Relaxed structures: BeZnGe2As4

In BeZnGe2As4, every Zn atom was replaced by Mg, Cd, Sn or Hg. Each began in the structure of BeZnGe2As4, and the atoms and the lattice relaxed within its symmetry.

BeZnGe2As4 (I-42m), relaxed in PBEsol (Quantum ESPRESSO):
{"group": "I-42m", "cell": {"a": 5.536, "c": 10.936}, "sites": [["As", "8i", 0.2362, 0.2362, 0.8856], ["Be", "2a", 0, 0, 0], ["Ge", "4d", 0, 0.5, 0.25], ["Zn", "2b", 0, 0, 0.5]]}

BeZnGe2As4 (I-42m), relaxed in WC (GPAW):
{"group": "I-42m", "cell": {"a": 5.541, "c": 10.945}, "sites": [["As", "8i", 0.2366, 0.2366, 0.8857], ["Be", "2a", 0, 0, 0], ["Ge", "4d", 0, 0.5, 0.25], ["Zn", "2b", 0, 0, 0.5]]}

BeZnGe2As4 (I-42m), relaxed in optPBE-vdW (VASP):
{"group": "I-42m", "cell": {"a": 5.643, "c": 11.133}, "sites": [["As", "8i", 0.2354, 0.2354, 0.8855], ["Be", "2a", 0, 0, 0], ["Ge", "4d", 0, 0.5, 0.25], ["Zn", "2b", 0, 0, 0.5]]}

BeZnGe2As4 (I-42m), relaxed in r2SCAN0 (VASP):
{"group": "I-42m", "cell": {"a": 5.497, "c": 10.955}, "sites": [["As", "8i", 0.2363, 0.2363, 0.883], ["Be", "2a", 0, 0, 0], ["Ge", "4d", 0, 0.5, 0.25], ["Zn", "2b", 0, 0, 0.5]]}

BeMgGe2As4 (I-42m), relaxed in PBEsol (Quantum ESPRESSO):
{"group": "I-42m", "cell": {"a": 5.635, "c": 11.078}, "sites": [["As", "8i", 0.227, 0.227, 0.8815], ["Be", "2a", 0, 0, 0], ["Ge", "4d", 0, 0.5, 0.25], ["Mg", "2b", 0, 0, 0.5]]}

BeMgGe2As4 (I-42m), relaxed in optPBE-vdW (VASP):
{"group": "I-42m", "cell": {"a": 5.735, "c": 11.232}, "sites": [["As", "8i", 0.2282, 0.2282, 0.8825], ["Be", "2a", 0, 0, 0], ["Ge", "4d", 0, 0.5, 0.25], ["Mg", "2b", 0, 0, 0.5]]}

BeCdGe2As4 (I-42m), relaxed in PBEsol (Quantum ESPRESSO):
{"group": "I-42m", "cell": {"a": 5.642, "c": 11.114}, "sites": [["As", "8i", 0.2243, 0.2243, 0.8805], ["Be", "2a", 0, 0, 0], ["Cd", "2b", 0, 0, 0.5], ["Ge", "4d", 0, 0.5, 0.25]]}

BeCdGe2As4 (I-42m), relaxed in optPBE-vdW (VASP):
{"group": "I-42m", "cell": {"a": 5.763, "c": 11.311}, "sites": [["As", "8i", 0.2239, 0.2239, 0.8808], ["Be", "2a", 0, 0, 0], ["Cd", "2b", 0, 0, 0.5], ["Ge", "4d", 0, 0.5, 0.25]]}

BeCdGe2As4 (I-42m), relaxed in r2SCAN0 (VASP):
{"group": "I-42m", "cell": {"a": 5.594, "c": 11.167}, "sites": [["As", "8i", 0.2251, 0.2251, 0.8781], ["Be", "2a", 0, 0, 0], ["Cd", "2b", 0, 0, 0.5], ["Ge", "4d", 0, 0.5, 0.25]]}

BeSnGe2As4 (I-42m), unstable to distortion according to a learned potential, relaxed in PBEsol (Quantum ESPRESSO):
{"group": "I-42m", "cell": {"a": 5.965, "c": 10.338}, "sites": [["As", "8i", 0.2185, 0.2185, 0.8755], ["Be", "2a", 0, 0, 0], ["Ge", "4d", 0, 0.5, 0.25], ["Sn", "2b", 0, 0, 0.5]]}

BeSnGe2As4 (I-42m), unstable to distortion according to a learned potential, relaxed in optPBE-vdW (VASP):
{"group": "I-42m", "cell": {"a": 6.014, "c": 11.005}, "sites": [["As", "8i", 0.2168, 0.2168, 0.8764], ["Be", "2a", 0, 0, 0], ["Ge", "4d", 0, 0.5, 0.25], ["Sn", "2b", 0, 0, 0.5]]}

BeHgGe2As4 (I-42m), relaxed in PBEsol (Quantum ESPRESSO):
{"group": "I-42m", "cell": {"a": 5.646, "c": 11.142}, "sites": [["As", "8i", 0.2236, 0.2236, 0.8804], ["Be", "2a", 0, 0, 0], ["Ge", "4d", 0, 0.5, 0.25], ["Hg", "2b", 0, 0, 0.5]]}

BeHgGe2As4 (I-42m), relaxed in WC (GPAW):
{"group": "I-42m", "cell": {"a": 5.655, "c": 11.157}, "sites": [["As", "8i", 0.2236, 0.2236, 0.8803], ["Be", "2a", 0, 0, 0], ["Ge", "4d", 0, 0.5, 0.25], ["Hg", "2b", 0, 0, 0.5]]}

BeHgGe2As4 (I-42m), relaxed in optPBE-vdW (VASP):
{"group": "I-42m", "cell": {"a": 5.766, "c": 11.338}, "sites": [["As", "8i", 0.2227, 0.2227, 0.8804], ["Be", "2a", 0, 0, 0], ["Ge", "4d", 0, 0.5, 0.25], ["Hg", "2b", 0, 0, 0.5]]}

BeCdGe2As4 (I-42m), held on the lattice of BeZnGe2As4, relaxed in r2SCAN (VASP):
{"group": "I-42m", "cell": {"a": 5.54, "c": 10.994}, "sites": [["As", "8i", 0.2237, 0.2237, 0.8794], ["Be", "2a", 0, 0, 0], ["Cd", "2b", 0, 0, 0.5], ["Ge", "4d", 0, 0.5, 0.25]]}

BeCdGe2As4 (I-42m), held on the lattice of BeZnGe2As4, relaxed in PBEsol (Quantum ESPRESSO):
{"group": "I-42m", "cell": {"a": 5.536, "c": 10.94}, "sites": [["As", "8i", 0.2233, 0.2233, 0.8807], ["Be", "2a", 0, 0, 0], ["Cd", "2b", 0, 0, 0.5], ["Ge", "4d", 0, 0.5, 0.25]]}

BeCdGe2As4 (I-42m), held on the lattice of BeZnGe2As4, relaxed in optPBE-vdW (VASP):
{"group": "I-42m", "cell": {"a": 5.643, "c": 11.136}, "sites": [["As", "8i", 0.223, 0.223, 0.8808], ["Be", "2a", 0, 0, 0], ["Cd", "2b", 0, 0, 0.5], ["Ge", "4d", 0, 0.5, 0.25]]}
